Trigonal Zn4GeSiO8 from first principles

This crystal was built from Mg4GeSiO8 (P3m1; itself made from Mg2SiO4 by substitution) by replacing Mg by Zn.

How was it computed?
We optimised the atoms and lattice with plane-wave PBEsol in VASP, keeping the symmetry. We then ran the hybrid HSE06@PBE (GPAW) on the result. For comparison we relaxed it with the machine-learned potential SevenNet-0.

Computing times, on virtual CPUs of a shared server
Method | k-points | One run
PBEsol (VASP) | 5×5×6 | not given
r2SCAN+rVV10 (VASP) | 5×5×6 | not given
HSE06@PBE (GPAW) | 3×3×3 | 4.7 min on 4 CPUs
SevenNet-0 | n/a | under 1 s on 1 CPU
One run is the wall time to compute the 14-atom cell from scratch, at fixed geometry with those k-points, plus any analysis of its bands, orbitals and charges, which differs between methods.

A machine-learned potential finds that this structure, once disturbed, distorts and gains at least 18 meV per atom.

Where are the atoms?
data_Zn4GeSiO8
_symmetry_space_group_name_H-M 'P3m1'
_symmetry_Int_Tables_number 156
_cell_length_a 5.986
_cell_length_b 5.986
_cell_length_c 4.935
_cell_angle_alpha 90
_cell_angle_beta 90
_cell_angle_gamma 120
loop_
_atom_site_label
_atom_site_fract_x
_atom_site_fract_y
_atom_site_fract_z
O1 0.3333 0.6667 0.26
O2 0.3593 0.1797 0.2286
O3 0.6667 0.3333 0.7083
O4 0.1872 0.3745 0.7857
Zn1 0.005 0.5025 0.4966
Zn2 0 0 0.0108
Si1 0.3333 0.6667 0.9272
Ge1 0.6667 0.3333 0.0611

What does the calculation predict?
Method | Band gap (eV) | Formation energy (eV/atom) | Volume per atom (Å³) | Harmonic-mean electron mass (m_e)
PBEsol | 1.88 | −1.755 | 10.94 | 0.284
HSE06@PBE | 3.83 | n/a | n/a | n/a
SevenNet-0 | n/a | −1.710 | 11.42 | n/a

In PBEsol the gap is direct; the valence edge is mainly O p; the conduction edge is mainly Zn s and O s.

What is known of its stability?
At 0 K, SevenNet-0 finds it unstable against strain.